Sr6AlFeO2 (Fm-3m)

This crystal was derived from Sr3AlO (Pm-3m) by replacing 50% of the Al by Fe in an ordered pattern.

Our DFT code relaxed the cell in PBEsol, with our DFT code's soft PAW datasets, plane waves to 420 eV, Gaussian smearing of 0.1 eV. A copy was also relaxed with the machine-learned potential SevenNet-l3i5 and r2SCAN (our DFT code).

Computing times, on virtual CPUs of a shared AMD EPYC server
Method | k-points | One run
PBEsol (our DFT code) | 6×6×6 | 40 s on 1 CPU
r2SCAN (our DFT code) | 6×6×6 | 60 s on 1 CPU
SevenNet-l3i5 | n/a | under 1 s on 1 CPU
One run is the wall time to compute the 10-atom cell from scratch, at fixed geometry with those k-points, plus any analysis of its bands, orbitals and charges, which differs between methods.

Bulk Sr6AlFeO2 was computed with parallel spins. At its relaxed geometry under PBEsol, the lower of two antiparallel starts ends about 35 meV per magnetic atom higher, and no other order was tried.

data_Sr6AlFeO2
_symmetry_space_group_name_H-M 'Fm-3m'
_symmetry_Int_Tables_number 225
_cell_length_a 10.157
_cell_length_b 10.157
_cell_length_c 10.157
_cell_angle_alpha 90
_cell_angle_beta 90
_cell_angle_gamma 90
loop_
_atom_site_label
_atom_site_fract_x
_atom_site_fract_y
_atom_site_fract_z
O1 0.25 0.25 0.25
Fe1 0 0 0
Al1 0 0 0.5
Sr1 0 0.25 0.25

At 0 K, PBEsol finds it unstable, with imaginary vibration at the zone centre (down to 36i cm⁻¹).

Method | Formation energy (eV/atom) | Spin moment per atom (μB) | Volume per atom (Å³) | Bulk modulus (GPa)
PBEsol | −0.906 | 0.19 | 26.19 | 41
SevenNet-l3i5 | n/a | n/a | 28.36 | 33
r2SCAN | n/a | 0.10 | n/a | n/a

It has no band gap in PBEsol. In Quantum ESPRESSO, PBEsol converged to another spin state. The hybrid HSE06 in our DFT code has no result, as its electronic state failed the program's own checks. The hybrid HSE06 in the program VASP has no result, as it failed a test of convergence.